Relaxed structures: GaAl2P2As

Biaxial strain was applied to GaAl2P2As in the (0001) plane. Positive strain is tensile. Indices refer to the conventional cell of the ordered crystal (P3m1). The atoms and the rest of the lattice relaxed, so that the only stress is the imposed one.

GaAl2P2As (P3m1), relaxed in PBEsol (VASP):
{"group": "P3m1", "cell": {"a": 3.911, "c": 9.577}, "sites": [["Al", "1a", 0, 0, 0.0002], ["Al", "1c", "2/3", "1/3", 0.673], ["As", "1b", "1/3", "2/3", 0.5822], ["Ga", "1b", "1/3", "2/3", 0.3266], ["P", "1a", 0, 0, 0.2474], ["P", "1c", "2/3", "1/3", 0.9205]]}

GaAl2P2As (P3m1), relaxed in PBEsol+D3(BJ) (GPAW):
{"group": "P3m1", "cell": {"a": 3.892, "c": 9.52}, "sites": [["Al", "1a", 0, 0, 0.9996], ["Al", "1c", "2/3", "1/3", 0.6733], ["As", "1b", "1/3", "2/3", 0.5831], ["Ga", "1b", "1/3", "2/3", 0.3271], ["P", "1a", 0, 0, 0.2463], ["P", "1c", "2/3", "1/3", 0.9206]]}

GaAl2P2As (P3m1), relaxed in LDA (CP2K):
{"group": "P3m1", "cell": {"a": 3.882, "c": 9.504}, "sites": [["Al", "1a", 0, 0, 0.0002], ["Al", "1c", "2/3", "1/3", 0.6726], ["As", "1b", "1/3", "2/3", 0.5828], ["Ga", "1b", "1/3", "2/3", 0.327], ["P", "1a", 0, 0, 0.2472], ["P", "1c", "2/3", "1/3", 0.9202]]}

GaAl2P2As (P3m1), +1% biaxial strain in the (0001) plane, relaxed in PBEsol (VASP):
{"group": "P3m1", "cell": {"a": 3.951, "c": 9.528}, "sites": [["Al", "1a", 0, 0, 0.9994], ["Al", "1c", "2/3", "1/3", 0.6723], ["As", "1b", "1/3", "2/3", 0.5832], ["Ga", "1b", "1/3", "2/3", 0.326], ["P", "1a", 0, 0, 0.2479], ["P", "1c", "2/3", "1/3", 0.9212]]}

GaAl2P2As (P3m1), +1% biaxial strain in the (0001) plane, relaxed in PBEsol+D3(BJ) (GPAW):
{"group": "P3m1", "cell": {"a": 3.931, "c": 9.466}, "sites": [["Al", "1a", 0, 0, 0.9987], ["Al", "1c", "2/3", "1/3", 0.6725], ["As", "1b", "1/3", "2/3", 0.5841], ["Ga", "1b", "1/3", "2/3", 0.3263], ["P", "1a", 0, 0, 0.247], ["P", "1c", "2/3", "1/3", 0.9214]]}

GaAl2P2As (P3m1), +1% biaxial strain in the (0001) plane, relaxed in LDA (CP2K):
{"group": "P3m1", "cell": {"a": 3.921, "c": 9.458}, "sites": [["Al", "1a", 0, 0, 0.9994], ["Al", "1c", "2/3", "1/3", 0.6719], ["As", "1b", "1/3", "2/3", 0.5837], ["Ga", "1b", "1/3", "2/3", 0.3264], ["P", "1a", 0, 0, 0.2477], ["P", "1c", "2/3", "1/3", 0.9209]]}

GaAl2P2As (P3m1), +2% biaxial strain in the (0001) plane, relaxed in PBEsol (VASP):
{"group": "P3m1", "cell": {"a": 3.99, "c": 9.481}, "sites": [["Al", "1a", 0, 0, 0.9986], ["Al", "1c", "2/3", "1/3", 0.6716], ["As", "1b", "1/3", "2/3", 0.5841], ["Ga", "1b", "1/3", "2/3", 0.3255], ["P", "1a", 0, 0, 0.2483], ["P", "1c", "2/3", "1/3", 0.9219]]}

GaAl2P2As (P3m1), +2% biaxial strain in the (0001) plane, relaxed in PBEsol+D3(BJ) (GPAW):
{"group": "P3m1", "cell": {"a": 3.97, "c": 9.415}, "sites": [["Al", "1a", 0, 0, 0.9979], ["Al", "1c", "2/3", "1/3", 0.6717], ["As", "1b", "1/3", "2/3", 0.5851], ["Ga", "1b", "1/3", "2/3", 0.3256], ["P", "1a", 0, 0, 0.2476], ["P", "1c", "2/3", "1/3", 0.9222]]}

GaAl2P2As (P3m1), +2% biaxial strain in the (0001) plane, relaxed in LDA (CP2K):
{"group": "P3m1", "cell": {"a": 3.959, "c": 9.413}, "sites": [["Al", "1a", 0, 0, 0.9987], ["Al", "1c", "2/3", "1/3", 0.6712], ["As", "1b", "1/3", "2/3", 0.5846], ["Ga", "1b", "1/3", "2/3", 0.3258], ["P", "1a", 0, 0, 0.2481], ["P", "1c", "2/3", "1/3", 0.9216]]}

GaAl2P2As (P3m1), +3% biaxial strain in the (0001) plane, relaxed in PBEsol (VASP):
{"group": "P3m1", "cell": {"a": 4.029, "c": 9.436}, "sites": [["Al", "1a", 0, 0, 0.9978], ["Al", "1c", "2/3", "1/3", 0.6709], ["As", "1b", "1/3", "2/3", 0.5851], ["Ga", "1b", "1/3", "2/3", 0.3249], ["P", "1a", 0, 0, 0.2487], ["P", "1c", "2/3", "1/3", 0.9225]]}

GaAl2P2As (P3m1), +3% biaxial strain in the (0001) plane, relaxed in PBEsol+D3(BJ) (GPAW):
{"group": "P3m1", "cell": {"a": 4.009, "c": 9.365}, "sites": [["Al", "1a", 0, 0, 0.997], ["Al", "1c", "2/3", "1/3", 0.671], ["As", "1b", "1/3", "2/3", 0.5861], ["Ga", "1b", "1/3", "2/3", 0.3249], ["P", "1a", 0, 0, 0.2481], ["P", "1c", "2/3", "1/3", 0.9229]]}

GaAl2P2As (P3m1), +3% biaxial strain in the (0001) plane, relaxed in LDA (CP2K):
{"group": "P3m1", "cell": {"a": 3.998, "c": 9.37}, "sites": [["Al", "1a", 0, 0, 0.998], ["Al", "1c", "2/3", "1/3", 0.6706], ["As", "1b", "1/3", "2/3", 0.5855], ["Ga", "1b", "1/3", "2/3", 0.3252], ["P", "1a", 0, 0, 0.2485], ["P", "1c", "2/3", "1/3", 0.9221]]}

GaAl2P2As (P3m1), +3% biaxial strain in the (0001) plane, other dimensions held, relaxed in PBEsol (VASP):
{"group": "P3m1", "cell": {"a": 4.029, "c": 9.577}, "sites": [["Al", "1a", 0, 0, 0.9987], ["Al", "1c", "2/3", "1/3", 0.6716], ["As", "1b", "1/3", "2/3", 0.5843], ["Ga", "1b", "1/3", "2/3", 0.3257], ["P", "1a", 0, 0, 0.248], ["P", "1c", "2/3", "1/3", 0.9216]]}

GaAl2P2As (P3m1), +3% biaxial strain in the (0001) plane, other dimensions held, relaxed in PBEsol+D3(BJ) (GPAW):
{"group": "P3m1", "cell": {"a": 4.009, "c": 9.52}, "sites": [["Al", "1a", 0, 0, 0.9981], ["Al", "1c", "2/3", "1/3", 0.6718], ["As", "1b", "1/3", "2/3", 0.5851], ["Ga", "1b", "1/3", "2/3", 0.3259], ["P", "1a", 0, 0, 0.2473], ["P", "1c", "2/3", "1/3", 0.9217]]}

GaAl2P2As (P3m1), +3% biaxial strain in the (0001) plane, other dimensions held, relaxed in LDA (CP2K):
{"group": "P3m1", "cell": {"a": 3.998, "c": 9.504}, "sites": [["Al", "1a", 0, 0, 0.9988], ["Al", "1c", "2/3", "1/3", 0.6712], ["As", "1b", "1/3", "2/3", 0.5847], ["Ga", "1b", "1/3", "2/3", 0.326], ["P", "1a", 0, 0, 0.2479], ["P", "1c", "2/3", "1/3", 0.9213]]}
